Zr2TiCrS8 (P-3m1)

Zr2TiCrS8 was built from Zr2TiVS8 (P-3m1; itself made from ZrTiS4 by substitution) by replacing V by Ta, then replacing Ta by Cr.

Structure relaxed by rev-vdW-DF2 in the program VASP. Also run on that structure: the hybrid HSE06 (VASP) and MS0 (VASP). Relaxed separately: r2SCAN+rVV10 (VASP).

Computing times, on virtual CPUs of a shared AMD EPYC server
Method | k-points | One run
rev-vdW-DF2 (VASP) | 10×10×1 | not given
MS0 (VASP) | 10×10×1 | not given
r2SCAN+rVV10 (VASP) | 10×10×1 | not given
HSE06 (VASP) | 10×10×1 | not given
PBEsol+DMFT (w2dynamics) | 12×12×2 | 11 min on 8 CPUs
One run is the wall time to compute the 12-atom cell from scratch, at fixed geometry with those k-points, plus any analysis of its bands, orbitals and charges, which differs between methods. HSE06 (VASP) takes its exact exchange from every second k-point along each axis. DMFT's k-points and times are for primitive cells, which can have fewer atoms, and one run covers its bands and all the iterations of its loop.

The formation energy's elemental references include the S8 molecule. HSE06 tends to make a metal's bands too wide and its moments too large, so a GGA is often nearer to measurement. MS0 is the first meta-GGA “made simple”. The density of states is a broadened average over interpolated bands, and can be 20% or more from the value at the Fermi level itself. The spins were started parallel, and another order may lie lower.

data_Zr2TiCrS8
_symmetry_space_group_name_H-M 'P-3m1'
_symmetry_Int_Tables_number 164
_cell_length_a 3.525
_cell_length_b 3.525
_cell_length_c 22.34
_cell_angle_alpha 90
_cell_angle_beta 90
_cell_angle_gamma 120
loop_
_atom_site_label
_atom_site_fract_x
_atom_site_fract_y
_atom_site_fract_z
S1 0.6667 0.3333 0.4388
S2 0.6667 0.3333 0.1767
S3 0.3333 0.6667 0.3129
S4 0.3333 0.6667 0.0557
Ti1 0 0 0.5
Cr1 0 0 0
Zr1 0 0 0.2449

Property | Method and value
Formation energy (eV/atom) | rev-vdW-DF2 gives −1.352, r2SCAN+rVV10 gives −1.489
Spin moment per atom (μB) | rev-vdW-DF2 gives 0.18, HSE06 gives 0.18, MS0 gives 0.18, r2SCAN+rVV10 gives 0.17
Volume per atom (Å³) | rev-vdW-DF2 gives 20.04, r2SCAN+rVV10 gives 20.62
Density of states within 0.4 eV of E_F (states/eV per atom) | rev-vdW-DF2 gives 0.33, HSE06 gives 0.12, MS0 gives 0.20, r2SCAN+rVV10 gives 0.22

It has no band gap in rev-vdW-DF2, and the states at the Fermi level are mainly Cr d and S p. It has none in HSE06 either. Dynamical mean-field theory (PBEsol+DMFT in w2dynamics; U = 4.5 eV and J = 0.7 eV on Cr d; a static U of 3 eV on S p) describes the paramagnet at 600 K. Such results depend on U and J, and some true Mott insulators stay metals. The paramagnet is a metal whose carriers scatter strongly off the large moments of Cr, so no mass enhancement is given. It has unscreened d moments of up to 2.7 μB.